Relaxed structures: CdHgZnTe3

In CdHgZnTe3, every Te atom was replaced by S or Se. Each began in the structure of CdHgZnTe3, and the atoms and the lattice relaxed within its symmetry.

CdHgZnS3 (P3m1), relaxed in PBEsol (VASP):
{"group": "P3m1", "cell": {"a": 4.015, "c": 9.924}, "sites": [["Cd", "1b", "1/3", "2/3", 0.011], ["Hg", "1c", "2/3", "1/3", 0.6627], ["S", "1a", 0, 0, 0.5639], ["S", "1b", "1/3", "2/3", 0.2651], ["S", "1c", "2/3", "1/3", 0.9161], ["Zn", "1a", 0, 0, 0.3312]]}

CdHgZnSe3 (P3m1), relaxed in PBEsol (VASP):
{"group": "P3m1", "cell": {"a": 4.208, "c": 10.366}, "sites": [["Cd", "1b", "1/3", "2/3", 0.01], ["Hg", "1c", "2/3", "1/3", 0.6626], ["Se", "1a", 0, 0, 0.5659], ["Se", "1b", "1/3", "2/3", 0.2644], ["Se", "1c", "2/3", "1/3", 0.9166], ["Zn", "1a", 0, 0, 0.3306]]}
